Rh2Ru3Al10 (P4/mmm)

Rh2Ru3Al10 was modelled from Rh2Cu3Al10 (P4/mmm; itself made from Al2Cu by substitution) by replacing Cu by Ru.

We optimised the atoms and lattice with plane-wave PBEsol, keeping the symmetry. For comparison we relaxed it with the machine-learned potential MACE-MPA-0 and r2SCAN.

Computing times, on virtual CPUs of a shared Intel Xeon (Granite Rapids) server
Method | k-points | One run
PBEsol | 7×7×2 | 51 s on 1 CPU
r2SCAN | 7×7×2 | 36 s on 1 CPU
MACE-MPA-0 | n/a | under 1 s on 1 CPU
One run is the wall time to compute the 15-atom cell from scratch, at fixed geometry with those k-points, plus any analysis of its bands, orbitals and charges, which differs between methods.

The density of states is a broadened average over interpolated bands, and can be 20% or more from the value at the Fermi level itself.

Tetragonal, P4/mmm (No. 123), with a = 4.201 Å, c = 14.069 Å
Al 2f (0, 1/2, 0), 4i (0, 1/2, 0.2013), 4i (0, 1/2, 0.4002)
Ru 2g (0, 0, 0.2983), 1b (0, 0, 1/2)
Rh 2g (0, 0, 0.0988)

Formation energy (eV/atom): PBEsol gives −0.564, MACE-MPA-0 gives −0.601, r2SCAN gives −0.647
Volume per atom (Å³): PBEsol gives 16.55, MACE-MPA-0 gives 16.84, r2SCAN gives 16.67
Bulk modulus (GPa): MACE-MPA-0 gives 129
Density of states within 0.4 eV of E_F (states/eV per atom): PBEsol gives 0.35, r2SCAN gives 0.32
Highest phonon at Γ (cm⁻¹): PBEsol gives 383, MACE-MPA-0 gives 352

It has no band gap in PBEsol.

At 0 K, PBEsol finds no imaginary vibration at the zone centre.